Computed properties of Mo3C2Si (P63/mmc)

This crystal was modelled from Ti3C2Si (P63/mmc) by replacing Ti by Mo.

The geometry is from PBEsol (420 eV cutoff) under symmetry constraints. Values from the machine-learned potential SevenNet-l3i5 and r2SCAN follow a separate relaxation.

Computing times, on virtual CPUs of a shared Intel Xeon (Granite Rapids) server
Method | k-points | One run
PBEsol | 13×13×2 | 59 s on 1 CPU
r2SCAN | 13×13×2 | 38 s on 1 CPU
SevenNet-l3i5 | n/a | under 1 s on 1 CPU
One run is the wall time to compute the 12-atom cell from scratch, at fixed geometry with those k-points, plus any analysis of its bands, orbitals and charges, which differs between methods.

The density of states is a broadened average over interpolated bands, and can be 20% or more from the value at the Fermi level itself. The formation energy's elemental references include diamond-cubic C.

The crystal is hexagonal (P63/mmc). Its primitive cell in POSCAR format:
Mo3C2Si
1.0
3.0659 0 0
-1.533 2.6552 0
0 0 17.3453
C Si Mo
4 2 6
Direct
0.3333 0.6667 0.4265
0.6667 0.3333 0.9265
0.3333 0.6667 0.0735
0.6667 0.3333 0.5735
0 0 0.75
0 0 0.25
0.6667 0.3333 0.3612
0.3333 0.6667 0.8612
0.3333 0.6667 0.6388
0.6667 0.3333 0.1388
0 0 0.5
0 0 0

Property | Method and value
Formation energy (eV/atom) | PBEsol gives −0.095, SevenNet-l3i5 gives −0.118, r2SCAN gives −0.029
Volume per atom (Å³) | PBEsol gives 11.77, SevenNet-l3i5 gives 12.10, r2SCAN gives 11.96
Bulk modulus (GPa) | PBEsol gives 267, SevenNet-l3i5 gives 232
Density of states within 0.4 eV of E_F (states/eV per atom) | PBEsol gives 0.67, r2SCAN gives 0.64
Shear modulus (GPa) | PBEsol gives 123, SevenNet-l3i5 gives 53
Highest phonon at Γ (cm⁻¹) | PBEsol gives 627, SevenNet-l3i5 gives 494

It has no band gap in PBEsol, and the states at the Fermi level are mainly Mo d.

At 0 K, PBEsol finds no imaginary vibration at the zone centre, though SevenNet-l3i5 finds it unstable, with imaginary vibration in a supercell of 48 atoms (down to 129i cm⁻¹).